Relaxed structures: SrGeMoO6

In SrGeMoO6, every Sr atom was replaced by Ca, Ba or Pb. Each began in the structure of SrGeMoO6, and the atoms and the lattice relaxed within its symmetry.

CaGeMoO6 (P312), held on the lattice of SrGeMoO6, relaxed in PBE (GPAW):
{"group": "P312", "cell": {"a": 5.151, "c": 5.405}, "sites": [["Ca", "1e", "2/3", "1/3", 0], ["Ge", "1b", 0, 0, 0.5], ["Mo", "1d", "1/3", "2/3", 0.5], ["O", "6l", 0.0445, 0.3328, 0.301]]}
